Relaxed structures: MgBeSe2

In MgBeSe2, one Se atom in 24 (next to 1 Be) was replaced by Cl, As or Po. All runs used one cell of 48 atoms, in which the atoms and the lattice relaxed.

MgBeSe2 (Cm), relaxed in HSE06:
{"group": "Cm", "cell": {"a": 12.891, "b": 3.867, "c": 6.922, "beta": 99.1}, "sites": [["Be", "2a", 0.011, 0.5, 0.5221], ["Be", "2a", 0.2522, 0, 0.753], ["Mg", "2a", 0, 0, 0.0003], ["Mg", "2a", 0.2594, 0.5, 0.2747], ["Se", "2a", 0.0595, 0.5, 0.2275], ["Se", "2a", 0.0757, 0, 0.6773], ["Se", "2a", 0.2993, 0.5, 0.9218], ["Se", "2a", 0.335, 0, 0.4903]]}

MgBeSe2 (Cm), relaxed in PBEsol:
{"group": "Cm", "cell": {"a": 12.836, "b": 3.845, "c": 6.917, "beta": 98.88}, "sites": [["Be", "2a", 0.0111, 0.5, 0.5226], ["Be", "2a", 0.2522, 0, 0.7535], ["Mg", "2a", 0.0001, 0, 0.9991], ["Mg", "2a", 0.2595, 0.5, 0.2747], ["Se", "2a", 0.059, 0.5, 0.2281], ["Se", "2a", 0.076, 0, 0.6759], ["Se", "2a", 0.2987, 0.5, 0.9213], ["Se", "2a", 0.3353, 0, 0.4918]]}

Cl substituting for Se (next to 1 Be) in MgBeSe2 (Cm), 1 in 24, spin-polarized, relaxed in HSE06:
48
Lattice="-5.3492 5.7726 -6.8466 5.3492 5.7726 6.8466 7.5554 5.7726 -6.8907" pbc="T T T"
Se -0.481 9.621 -10.375
Be 1.775 9.624 -10.221
Se 2.441 7.715 -9.104
Se 2.407 11.545 -9.139
Be 4.634 7.711 -8.572
Be 4.594 11.545 -8.593
Se -1.37 7.678 -7.372
Se 5.018 9.625 -7.418
Se 5.018 13.466 -7.418
Mg 1.126 7.736 -6.933
Mg 1.122 11.545 -6.9
Cl 1.767 5.773 -5.61
Se 8.04 7.763 -5.402
Se 8.04 15.327 -5.402
Se 1.621 9.602 -5.321
Se 8.118 11.545 -5.219
Mg 4.203 5.773 -5.027
Mg -2.347 7.704 -4.966
Mg 4.156 9.633 -5.006
Mg 4.156 13.458 -5.006
Se -1.597 5.773 -3.478
Se 4.868 7.696 -3.529
Se -1.559 9.61 -3.483
Se 4.889 11.545 -3.507
Be 7.124 7.694 -3.375
Be 0.672 9.629 -3.291
Be 7.131 11.545 -3.272
Be 0.316 5.773 -2.364
Se 7.791 9.603 -2.258
Se 1.393 3.796 -2.247
Se 1.393 7.75 -2.247
Se 1.349 11.545 -2.24
Be 3.55 3.843 -1.693
Be 3.55 7.702 -1.693
Be 9.984 9.607 -1.725
Be 3.537 11.545 -1.711
Se 10.413 11.545 -0.585
Se 3.956 5.773 -0.537
Se 3.979 9.64 -0.525
Mg -0.014 4.039 -0.079
Mg -0.014 7.506 -0.079
Mg 6.475 9.582 -0.087
Mg 0.025 11.545 -0.012
Se 6.97 7.715 1.526
Mg 3.072 5.773 1.894
Mg 3.002 9.614 1.881
Se 3.79 7.707 3.363
Be 6.021 7.689 3.556

Cl substituting for Se (next to 1 Be) in MgBeSe2 (Cm), 1 in 24, spin-polarized, relaxed in PBEsol:
48
Lattice="-5.3318 5.7414 -6.8397 5.3318 5.7414 6.8397 7.5225 5.7414 -6.8772" pbc="T T T"
Se -0.481 9.571 -10.348
Be 1.761 9.573 -10.201
Se 2.432 7.673 -9.101
Se 2.407 11.483 -9.136
Be 4.609 7.667 -8.558
Be 4.581 11.483 -8.577
Se -1.377 7.634 -7.363
Se 4.991 9.572 -7.409
Se 4.991 13.393 -7.409
Mg 1.122 7.69 -6.927
Mg 1.121 11.483 -6.904
Cl 1.728 5.741 -5.561
Se 7.994 7.725 -5.387
Se 7.994 15.241 -5.387
Se 1.606 9.551 -5.307
Se 8.08 11.483 -5.214
Mg 4.171 5.741 -5.015
Mg -2.345 7.66 -4.961
Mg 4.139 9.579 -4.996
Mg 4.139 13.386 -4.996
Se -1.579 5.741 -3.467
Se 4.85 7.653 -3.508
Se -1.553 9.556 -3.467
Se 4.872 11.483 -3.489
Be 7.092 7.651 -3.361
Be 0.667 9.582 -3.285
Be 7.101 11.483 -3.264
Be 0.336 5.741 -2.399
Se 1.396 3.775 -2.253
Se 1.396 7.708 -2.253
Se 7.764 9.551 -2.261
Se 1.345 11.483 -2.238
Be 3.543 3.819 -1.682
Be 3.543 7.664 -1.682
Be 9.941 9.557 -1.718
Be 3.522 11.483 -1.706
Se 10.356 11.483 -0.581
Se 3.935 5.741 -0.537
Se 3.955 9.59 -0.523
Mg -0.011 4.006 -0.087
Mg -0.011 7.477 -0.087
Mg 6.454 9.534 -0.087
Mg 0.02 11.483 -0.018
Se 6.938 7.673 1.533
Mg 3.068 5.741 1.893
Mg 2.987 9.564 1.878
Se 3.779 7.669 3.373
Be 5.999 7.642 3.555

Cl substituting for Se (next to 1 Be) in MgBeSe2 (Cm), 1 in 24, spin-polarized, relaxed in r2SCAN:
48
Lattice="-5.3588 5.7857 -6.8437 5.3588 5.7857 6.8437 7.572 5.7857 -6.8901" pbc="T T T"
Be 1.778 9.646 -10.222
Se 2.444 7.732 -9.094
Se 2.413 11.571 -9.132
Be 4.646 7.728 -8.57
Be 4.606 11.571 -8.594
Se -1.365 7.693 -7.364
Se 5.039 9.646 -7.414
Se 5.039 13.497 -7.414
Mg 1.129 7.75 -6.924
Mg 1.126 11.571 -6.897
Cl 1.763 5.786 -5.595
Se 8.064 7.781 -5.406
Se 8.064 15.362 -5.406
Se 1.631 9.624 -5.327
Se 8.141 11.571 -5.225
Mg 4.2 5.786 -5.025
Mg -2.35 7.721 -4.967
Mg 4.164 9.655 -5.009
Mg 4.164 13.488 -5.009
Se 4.873 3.857 -3.538
Se -1.601 5.786 -3.49
Se 4.873 7.714 -3.538
Se -1.564 9.632 -3.49
Se 4.896 11.571 -3.516
Be 7.137 7.711 -3.378
Be 0.674 9.652 -3.293
Be 7.146 11.571 -3.277
Be 0.307 5.786 -2.353
Se 7.803 9.625 -2.251
Se 1.395 3.804 -2.245
Se 1.395 7.768 -2.245
Se 1.347 11.571 -2.23
Be 3.558 3.85 -1.693
Be 3.558 7.721 -1.693
Be 10.004 9.629 -1.726
Be 3.544 11.571 -1.712
Se 10.435 11.571 -0.577
Se 3.971 5.786 -0.533
Se 3.994 9.664 -0.52
Mg -0.01 4.043 -0.076
Mg -0.01 7.528 -0.076
Mg 6.488 9.607 -0.08
Mg 0.021 11.571 -0.006
Se 6.99 7.733 1.517
Mg 3.078 5.786 1.891
Mg 3.009 9.636 1.877
Se 3.795 7.725 3.354
Be 6.033 7.705 3.551

As substituting for Se (next to 1 Be) in MgBeSe2 (Cm), 1 in 24, spin-polarized, relaxed in HSE06:
48
Lattice="-5.3884 5.7522 -6.8753 5.3884 5.7522 6.8753 7.5477 5.7522 -6.8706" pbc="T T T"
Se -0.483 9.579 -10.35
Be 1.747 9.589 -10.147
Se 2.433 7.656 -9.117
Se 2.402 11.504 -9.062
Be 4.626 7.662 -8.572
Be 4.591 11.504 -8.549
Se -1.46 7.655 -7.42
Se 5.03 9.577 -7.395
Se 5.03 13.432 -7.395
Mg 1.043 7.564 -6.971
Mg 7.532 9.568 -6.856
Mg 7.532 13.441 -6.856
Mg 1.083 11.504 -6.841
Se 8.078 7.652 -5.295
Se 1.588 9.485 -5.331
Se 8.071 11.504 -5.324
Se 8.078 15.357 -5.295
As 1.655 5.752 -5.171
Mg 4.209 5.752 -4.981
Mg -2.327 7.652 -4.984
Mg 4.124 9.558 -4.985
Mg 4.124 13.45 -4.985
Se -1.611 5.752 -3.461
Se 4.905 7.678 -3.474
Se -1.583 9.581 -3.513
Se 4.875 11.504 -3.524
Be 7.135 7.668 -3.272
Be 0.65 9.56 -3.297
Be 7.128 11.504 -3.318
Be 0.623 5.752 -3.224
Se 1.328 11.504 -2.276
Se 1.323 3.826 -2.183
Se 1.323 7.678 -2.183
Se 7.821 9.601 -2.242
Be 3.528 3.839 -1.691
Be 3.528 7.666 -1.691
Be 10.014 9.595 -1.697
Be 3.51 11.504 -1.73
Se 3.966 5.752 -0.52
Se 3.928 9.601 -0.544
Se 10.467 11.504 -0.542
Mg 6.431 9.693 -0.095
Mg 0.035 11.504 -0.031
Se 6.976 7.771 1.545
Mg 3.046 5.752 1.886
Mg 3.062 9.605 1.891
Se 3.805 7.676 3.362
Be 6.039 7.697 3.578

As substituting for Se (next to 1 Be) in MgBeSe2 (Cm), 1 in 24, spin-polarized, relaxed in PBEsol:
48
Lattice="-5.3704 5.718 -6.8775 5.3704 5.718 6.8775 7.5091 5.718 -6.8623" pbc="T T T"
Se -0.486 9.527 -10.337
Be 1.733 9.534 -10.139
Se 2.418 7.612 -9.122
Se 2.388 11.436 -9.061
Be 4.597 7.616 -8.564
Be 4.562 11.436 -8.535
Se -1.468 7.611 -7.423
Se 4.993 9.519 -7.391
Se 4.993 13.353 -7.391
Mg 1.038 7.501 -6.97
Mg 7.495 9.51 -6.856
Mg 7.495 13.362 -6.856
Mg 1.073 11.436 -6.846
Se 8.036 7.607 -5.281
Se 1.571 9.422 -5.321
Se 8.024 11.436 -5.312
Se 8.036 15.265 -5.281
As 1.63 5.718 -5.167
Mg 4.174 5.718 -4.985
Mg -2.314 7.604 -4.986
Mg 4.106 9.498 -4.978
Mg 4.106 13.374 -4.978
Se 4.884 7.627 -3.459
Se -1.575 9.523 -3.501
Se 4.857 11.436 -3.509
Se -1.608 5.718 -3.446
Be 7.103 7.62 -3.262
Be 0.646 9.504 -3.293
Be 7.096 11.436 -3.307
Be 0.613 5.718 -3.225
Se 1.328 11.436 -2.283
Se 1.321 3.803 -2.191
Se 1.321 7.634 -2.191
Se 7.789 9.542 -2.244
Be 3.513 3.817 -1.687
Be 3.513 7.619 -1.687
Be 9.967 9.538 -1.687
Be 3.497 11.436 -1.725
Se 3.941 5.718 -0.519
Se 3.903 9.543 -0.546
Se 10.416 11.436 -0.54
Mg 6.408 9.653 -0.093
Mg 0.04 11.436 -0.039
Se 6.941 7.732 1.557
Mg 3.034 5.718 1.889
Mg 3.056 9.55 1.891
Se 3.795 7.631 3.376
Be 6.016 7.65 3.585

As substituting for Se (next to 1 Be) in MgBeSe2 (Cm), 1 in 24, spin-polarized, relaxed in r2SCAN:
48
Lattice="-5.3963 5.7668 -6.8751 5.3963 5.7668 6.8751 7.5609 5.7668 -6.872" pbc="T T T"
Se -0.488 9.604 -10.36
Be 1.749 9.613 -10.151
Se 2.431 7.676 -9.111
Se 2.404 11.534 -9.057
Be 4.633 7.681 -8.571
Be 4.602 11.534 -8.55
Se -1.453 7.675 -7.413
Se 5.046 9.601 -7.391
Se 5.046 13.466 -7.391
Mg 1.049 7.584 -6.96
Mg 7.547 9.594 -6.854
Mg 7.547 13.473 -6.854
Mg 1.085 11.534 -6.842
Se 8.096 7.674 -5.302
Se 1.597 9.515 -5.336
Se 8.089 11.534 -5.329
Se 8.096 15.393 -5.302
As 1.659 5.767 -5.18
Mg 4.208 5.767 -4.984
Mg -2.332 7.672 -4.986
Mg 4.132 9.584 -4.988
Mg 4.132 13.483 -4.988
Se -1.618 5.767 -3.471
Se 4.908 7.697 -3.485
Se -1.59 9.606 -3.521
Se 4.879 11.534 -3.533
Be 7.145 7.687 -3.276
Be 0.65 9.587 -3.299
Be 7.139 11.534 -3.32
Be 0.626 5.767 -3.235
Se 1.327 11.534 -2.264
Se 1.322 3.833 -2.179
Se 1.322 7.701 -2.179
Se 7.828 9.624 -2.236
Be 3.534 3.847 -1.691
Be 3.534 7.686 -1.691
Be 10.029 9.62 -1.696
Be 3.518 11.534 -1.727
Se 3.978 5.767 -0.516
Se 3.943 9.625 -0.538
Se 10.489 11.534 -0.537
Mg 6.445 9.716 -0.085
Mg 0.033 11.534 -0.023
Se 6.994 7.785 1.539
Mg 3.05 5.767 1.884
Mg 3.064 9.629 1.889
Se 3.806 7.695 3.354
Be 6.046 7.713 3.576

Po substituting for Se (next to 1 Be) in MgBeSe2 (Cm), 1 in 24, relaxed in HSE06:
48
Lattice="-5.3686 5.8212 -6.8713 5.3686 5.8212 6.8713 7.5638 5.8212 -6.9007" pbc="T T T"
Se -0.458 9.68 -10.36
Be 1.785 9.702 -10.174
Se 2.466 7.766 -9.158
Se 2.414 11.642 -9.08
Be 4.651 7.766 -8.6
Be 4.597 11.642 -8.556
Se -1.454 7.772 -7.437
Se 5.045 9.692 -7.415
Se 5.045 13.592 -7.415
Mg 1.06 7.913 -7.025
Mg 7.548 9.68 -6.859
Mg 7.548 13.605 -6.859
Po 1.645 5.821 -5.35
Se 8.093 7.736 -5.325
Se 1.605 9.721 -5.316
Se 8.08 11.642 -5.341
Se 8.093 15.549 -5.325
Mg 4.396 5.821 -5.01
Mg -2.296 7.75 -4.985
Mg 4.134 9.689 -4.996
Mg 4.134 13.596 -4.996
Se 4.911 7.784 -3.489
Se -1.578 9.699 -3.515
Se 4.896 11.642 -3.53
Se -1.633 5.821 -3.448
Be 7.154 7.762 -3.303
Be 0.652 9.702 -3.298
Be 7.138 11.642 -3.324
Be 0.572 5.821 -3.125
Se 7.834 9.697 -2.286
Se 1.343 11.642 -2.252
Se 1.298 3.864 -2.177
Se 1.298 7.778 -2.177
Be 3.503 3.891 -1.703
Be 3.503 7.752 -1.703
Be 10.019 9.698 -1.729
Be 3.536 11.642 -1.733
Se 3.914 9.691 -0.565
Se 10.495 11.642 -0.606
Se 3.939 5.821 -0.543
Mg 6.428 9.55 -0.154
Mg 6.446 5.821 0.006
Mg 0.058 11.642 -0.028
Se 6.974 7.742 1.555
Mg 3.048 5.821 1.885
Mg 3.073 9.714 1.887
Se 3.791 7.765 3.356
Be 6.02 7.762 3.573

Po substituting for Se (next to 1 Be) in MgBeSe2 (Cm), 1 in 24, relaxed in PBEsol:
48
Lattice="-5.358 5.7906 -6.8781 5.358 5.7906 6.8781 7.5197 5.7906 -6.8849" pbc="T T T"
Se -0.47 9.627 -10.342
Be 1.762 9.649 -10.162
Se 2.451 7.723 -9.159
Se 2.387 11.581 -9.082
Be 4.62 7.725 -8.585
Be 4.557 11.581 -8.537
Se -1.47 7.729 -7.44
Se 5.003 9.642 -7.406
Se 5.003 13.52 -7.406
Mg 1.043 7.875 -7.031
Mg 7.505 9.627 -6.849
Mg 7.505 13.536 -6.849
Po 1.628 5.791 -5.336
Se 8.044 7.693 -5.305
Se 1.581 9.67 -5.307
Se 8.03 11.581 -5.323
Se 8.044 15.47 -5.305
Mg 4.384 5.791 -4.997
Mg -2.292 7.707 -4.989
Mg 4.108 9.636 -4.985
Mg 4.108 13.526 -4.985
Se 4.888 7.745 -3.464
Se -1.574 9.646 -3.511
Se 4.871 11.581 -3.513
Se -1.634 5.791 -3.439
Be 7.12 7.722 -3.284
Be 0.644 9.65 -3.292
Be 7.102 11.581 -3.308
Be 0.562 5.791 -3.113
Se 7.809 9.649 -2.281
Se 1.341 11.581 -2.264
Se 1.291 3.843 -2.183
Se 1.291 7.738 -2.183
Be 3.481 3.869 -1.694
Be 3.481 7.712 -1.694
Be 9.978 9.647 -1.707
Be 3.519 11.581 -1.725
Se 3.888 9.642 -0.562
Se 10.446 11.581 -0.59
Se 3.913 5.791 -0.543
Mg 6.401 9.497 -0.153
Mg 6.418 5.791 0.011
Mg 0.066 11.581 -0.039
Se 6.939 7.702 1.571
Mg 3.039 5.791 1.888
Mg 3.066 9.665 1.889
Se 3.784 7.726 3.368
Be 6.002 7.721 3.586

Po substituting for Se (next to 1 Be) in MgBeSe2 (Cm), 1 in 24, relaxed in r2SCAN:
48
Lattice="-5.3816 5.8373 -6.8726 5.3816 5.8373 6.8726 7.5788 5.8373 -6.8995" pbc="T T T"
Se -0.464 9.707 -10.369
Be 1.786 9.726 -10.178
Se 2.467 7.787 -9.151
Se 2.413 11.675 -9.076
Be 4.66 7.787 -8.598
Be 4.604 11.675 -8.554
Se -1.451 7.795 -7.43
Se 5.062 9.719 -7.406
Se 5.062 13.63 -7.406
Mg 1.061 7.937 -7.019
Mg 7.563 9.707 -6.853
Mg 7.563 13.642 -6.853
Po 1.654 5.837 -5.355
Se 8.115 7.758 -5.33
Se 1.613 9.751 -5.321
Se 8.101 11.675 -5.345
Se 8.115 15.591 -5.33
Mg 4.403 5.837 -5.009
Mg -2.306 7.772 -4.987
Mg 4.141 9.716 -4.996
Mg 4.141 13.633 -4.996
Se -1.645 5.837 -3.459
Se 4.918 7.805 -3.497
Se -1.586 9.726 -3.527
Se 4.9 11.675 -3.537
Be 7.167 7.786 -3.305
Be 0.65 9.73 -3.301
Be 7.15 11.675 -3.326
Be 0.568 5.837 -3.125
Se 7.849 9.724 -2.278
Se 1.296 3.875 -2.169
Se 1.296 7.8 -2.169
Se 1.342 11.675 -2.245
Be 3.508 3.901 -1.701
Be 3.508 7.774 -1.701
Be 10.042 9.725 -1.725
Be 3.543 11.675 -1.73
Se 3.93 9.717 -0.557
Se 10.526 11.675 -0.597
Se 3.954 5.837 -0.538
Mg 6.443 9.575 -0.147
Mg 6.46 5.837 0.01
Mg 0.059 11.675 -0.023
Se 6.995 7.761 1.552
Mg 3.052 5.837 1.882
Mg 3.076 9.74 1.885
Se 3.795 7.786 3.346
Be 6.032 7.782 3.572
